Relaxed structures: CdAl2Te4

In CdAl2Te4, one Al atom in 8 was replaced by Mg, Zn or Ge. All runs used one cell of 28 atoms, in which the atoms and the lattice relaxed.

CdAl2Te4 (P-42m), relaxed in vdW-DF3-opt1 (Quantum ESPRESSO):
{"group": "P-42m", "cell": {"a": 5.969, "c": 6.267}, "sites": [["Al", "2f", 0, 0.5, 0.5], ["Cd", "1a", 0, 0, 0], ["Te", "4n", 0.2765, 0.2765, 0.7547]]}

CdAl2Te4 (P-42m), relaxed in HSE12s (our DFT code):
{"group": "P-42m", "cell": {"a": 5.985, "c": 6.406}, "sites": [["Al", "2f", 0, 0.5, 0.5], ["Cd", "1a", 0, 0, 0], ["Te", "4n", 0.272, 0.272, 0.7455]]}

Mg substituting for Al in CdAl2Te4 (P-42m), 1 in 8, relaxed in r2SCAN (our DFT code):
{"group": "I222", "cell": {"a": 11.923, "b": 12.064, "c": 12.921}, "sites": [["Al", "2b", 0, 0.5, 0.5], ["Al", "2c", 0, 0, 0.5], ["Al", "2d", 0, 0.5, 0], ["Al", "8k", 0.2492, 0.2484, 0.4968], ["Cd", "8k", 0.0024, 0.2512, 0.7511], ["Mg", "2a", 0, 0, 0], ["Te", "8k", 0.1336, 0.113, 0.3757], ["Te", "8k", 0.1367, 0.3858, 0.1223], ["Te", "8k", 0.1368, 0.3854, 0.6211], ["Te", "8k", 0.1448, 0.1201, 0.871]]}

Mg substituting for Al in CdAl2Te4 (P-42m), 1 in 8, relaxed in PBEsol (our DFT code):
{"group": "I222", "cell": {"a": 11.808, "b": 11.919, "c": 12.673}, "sites": [["Al", "2b", 0, 0.5, 0.5], ["Al", "2c", 0, 0, 0.5], ["Al", "2d", 0, 0.5, 0], ["Al", "8k", 0.2494, 0.2489, 0.4967], ["Cd", "8k", 0.0022, 0.2505, 0.7513], ["Mg", "2a", 0, 0, 0], ["Te", "8k", 0.1363, 0.1105, 0.3721], ["Te", "8k", 0.1389, 0.3879, 0.1259], ["Te", "8k", 0.1389, 0.3876, 0.6248], ["Te", "8k", 0.1476, 0.1165, 0.867]]}

Mg substituting for Al in CdAl2Te4 (P-42m), 1 in 8, relaxed in HSE06 (our DFT code):
{"group": "I222", "cell": {"a": 11.89, "b": 12.026, "c": 12.975}, "sites": [["Al", "2b", 0, 0.5, 0.5], ["Al", "2c", 0, 0, 0.5], ["Al", "2d", 0, 0.5, 0], ["Al", "8k", 0.2492, 0.2484, 0.4964], ["Cd", "8k", 0.0026, 0.251, 0.7511], ["Mg", "2a", 0, 0, 0], ["Te", "8k", 0.1337, 0.1129, 0.3764], ["Te", "8k", 0.1366, 0.3856, 0.1215], ["Te", "8k", 0.1368, 0.3852, 0.6202], ["Te", "8k", 0.1454, 0.1197, 0.8712]]}

Zn substituting for Al in CdAl2Te4 (P-42m), 1 in 8, relaxed in r2SCAN (our DFT code):
{"group": "I222", "cell": {"a": 11.891, "b": 11.979, "c": 12.896}, "sites": [["Al", "2b", 0, 0.5, 0.5], ["Al", "2c", 0, 0, 0.5], ["Al", "2d", 0, 0.5, 0], ["Al", "8k", 0.2487, 0.2495, 0.998], ["Cd", "8k", 0.003, 0.2497, 0.7517], ["Te", "8k", 0.135, 0.1144, 0.3762], ["Te", "8k", 0.1368, 0.3862, 0.1234], ["Te", "8k", 0.1372, 0.3864, 0.6227], ["Te", "8k", 0.1379, 0.1146, 0.8763], ["Zn", "2a", 0, 0, 0]]}

Zn substituting for Al in CdAl2Te4 (P-42m), 1 in 8, relaxed in PBEsol (our DFT code):
{"group": "I222", "cell": {"a": 11.763, "b": 11.855, "c": 12.645}, "sites": [["Al", "2b", 0, 0.5, 0.5], ["Al", "2c", 0, 0, 0.5], ["Al", "2d", 0, 0.5, 0], ["Al", "8k", 0.2484, 0.2492, 0.998], ["Cd", "8k", 0.0028, 0.2497, 0.7517], ["Te", "8k", 0.1375, 0.1121, 0.3727], ["Te", "8k", 0.1392, 0.3886, 0.1271], ["Te", "8k", 0.1394, 0.1114, 0.8733], ["Te", "8k", 0.1396, 0.3889, 0.6263], ["Zn", "2a", 0, 0, 0]]}

Zn substituting for Al in CdAl2Te4 (P-42m), 1 in 8, relaxed in vdW-DF3-opt1 (Quantum ESPRESSO):
{"group": "I222", "cell": {"a": 11.816, "b": 11.893, "c": 12.652}, "sites": [["Al", "2b", 0, 0.5, 0.5], ["Al", "2c", 0, 0, 0.5], ["Al", "2d", 0, 0.5, 0], ["Al", "8k", 0.2484, 0.249, 0.9981], ["Cd", "8k", 0.0028, 0.2495, 0.7519], ["Te", "8k", 0.1373, 0.1124, 0.3726], ["Te", "8k", 0.1387, 0.1114, 0.8735], ["Te", "8k", 0.1388, 0.3883, 0.1272], ["Te", "8k", 0.1392, 0.3886, 0.6266], ["Zn", "2a", 0, 0, 0]]}

Zn substituting for Al in CdAl2Te4 (P-42m), 1 in 8, relaxed in HSE06 (our DFT code):
{"group": "I222", "cell": {"a": 11.857, "b": 11.956, "c": 12.957}, "sites": [["Al", "2b", 0, 0.5, 0.5], ["Al", "2c", 0, 0, 0.5], ["Al", "2d", 0, 0.5, 0], ["Al", "8k", 0.249, 0.2498, 0.9977], ["Cd", "8k", 0.003, 0.2498, 0.7517], ["Te", "8k", 0.1349, 0.1141, 0.3769], ["Te", "8k", 0.1368, 0.3861, 0.1225], ["Te", "8k", 0.1371, 0.3861, 0.6216], ["Te", "8k", 0.139, 0.1151, 0.8762], ["Zn", "2a", 0, 0, 0]]}

Ge substituting for Al in CdAl2Te4 (P-42m), 1 in 8, spin-polarized, relaxed in r2SCAN (our DFT code):
{"group": "I222", "cell": {"a": 12.015, "b": 12.113, "c": 12.737}, "sites": [["Al", "2b", 0, 0.5, 0.5], ["Al", "2c", 0, 0, 0.5], ["Al", "2d", 0, 0.5, 0], ["Al", "8k", 0.2478, 0.2484, 0.4985], ["Cd", "8k", 0.0005, 0.2503, 0.7501], ["Ge", "2a", 0, 0, 0], ["Te", "8k", 0.1352, 0.1126, 0.3751], ["Te", "8k", 0.1361, 0.3852, 0.6227], ["Te", "8k", 0.1363, 0.385, 0.1232], ["Te", "8k", 0.1436, 0.1172, 0.8711]]}

Ge substituting for Al in CdAl2Te4 (P-42m), 1 in 8, spin-polarized, relaxed in PBEsol (our DFT code):
{"group": "I222", "cell": {"a": 11.898, "b": 12.007, "c": 12.441}, "sites": [["Al", "2b", 0, 0.5, 0.5], ["Al", "2c", 0, 0, 0.5], ["Al", "2d", 0, 0.5, 0], ["Al", "8k", 0.2477, 0.2488, 0.4984], ["Cd", "8k", 0.0005, 0.2496, 0.7505], ["Ge", "2a", 0, 0, 0], ["Te", "8k", 0.1377, 0.1103, 0.3712], ["Te", "8k", 0.1382, 0.3874, 0.6267], ["Te", "8k", 0.139, 0.387, 0.1272], ["Te", "8k", 0.1461, 0.114, 0.8674]]}

Ge substituting for Al in CdAl2Te4 (P-42m), 1 in 8, spin-polarized, relaxed in HSE06 (our DFT code):
{"group": "I222", "cell": {"a": 12.03, "b": 12.033, "c": 12.81}, "sites": [["Al", "2b", 0, 0.5, 0.5], ["Al", "2c", 0, 0, 0.5], ["Al", "2d", 0, 0.5, 0], ["Al", "8k", 0.248, 0.2482, 0.4981], ["Cd", "8k", 0.0006, 0.25, 0.75], ["Ge", "2a", 0, 0, 0], ["Te", "8k", 0.135, 0.112, 0.3759], ["Te", "8k", 0.1355, 0.3848, 0.1219], ["Te", "8k", 0.1357, 0.3851, 0.6216], ["Te", "8k", 0.1436, 0.1167, 0.8716]]}

Ge substituting for Al in CdAl2Te4 (P-42m), 1 in 8, spin-polarized, relaxed in HSE12s (our DFT code):
{"group": "I222", "cell": {"a": 12.021, "b": 12.022, "c": 12.804}, "sites": [["Al", "2b", 0, 0.5, 0.5], ["Al", "2c", 0, 0, 0.5], ["Al", "2d", 0, 0.5, 0], ["Al", "8k", 0.2481, 0.2483, 0.4982], ["Cd", "8k", 0.0005, 0.25, 0.75], ["Ge", "2a", 0, 0, 0], ["Te", "8k", 0.1349, 0.1121, 0.3762], ["Te", "8k", 0.1354, 0.3847, 0.1217], ["Te", "8k", 0.1356, 0.3849, 0.6214], ["Te", "8k", 0.1435, 0.1168, 0.8719]]}
